Relaxed structures: TiSi2O6

Biaxial strain was applied to TiSi2O6 in the (001) plane. Positive strain is tensile. Indices refer to the conventional cell of the ordered crystal (C2). The atoms and the rest of the lattice relaxed, so that the only stress is the imposed one.

TiSi2O6 (C2), -0.8% biaxial strain in the (001) plane, relaxed in PBEsol (GPAW):
{"group": "C2", "cell": {"a": 9.331, "b": 4.904, "c": 5.673, "beta": 91.25}, "sites": [["O", "4c", 0.0908, 0.332, 0.2139], ["O", "4c", 0.13, 0.7524, 0.8483], ["O", "4c", 0.2218, 0.9123, 0.4243], ["Si", "4c", 0.2401, 0.2298, 0.3403], ["Ti", "2a", 0, 0.5471, 0]]}

TiSi2O6 (C2), -1.6% biaxial strain in the (001) plane, relaxed in PBEsol (GPAW):
{"group": "C2", "cell": {"a": 9.256, "b": 4.865, "c": 5.677, "beta": 91.1}, "sites": [["O", "4c", 0.0869, 0.3324, 0.2184], ["O", "4c", 0.1328, 0.7562, 0.8521], ["O", "4c", 0.2215, 0.9079, 0.4223], ["Si", "4c", 0.2384, 0.229, 0.3404], ["Ti", "2a", 0, 0.5493, 0]]}

TiSi2O6 (C2), -2.4% biaxial strain in the (001) plane, relaxed in PBEsol (GPAW):
{"group": "C2", "cell": {"a": 9.181, "b": 4.825, "c": 5.681, "beta": 90.96}, "sites": [["O", "4c", 0.0832, 0.3326, 0.2224], ["O", "4c", 0.1354, 0.7599, 0.8555], ["O", "4c", 0.2212, 0.9036, 0.4206], ["Si", "4c", 0.2368, 0.2282, 0.3404], ["Ti", "2a", 0, 0.5512, 0]]}

TiSi2O6 (C2), -2.4% biaxial strain in the (001) plane, other dimensions held, relaxed in PBEsol (GPAW):
{"group": "C2", "cell": {"a": 9.181, "b": 4.825, "c": 5.672, "beta": 91.37}, "sites": [["O", "4c", 0.0833, 0.3331, 0.2221], ["O", "4c", 0.1354, 0.7602, 0.8547], ["O", "4c", 0.221, 0.9026, 0.4194], ["Si", "4c", 0.2371, 0.2275, 0.3404], ["Ti", "2a", 0, 0.5532, 0]]}
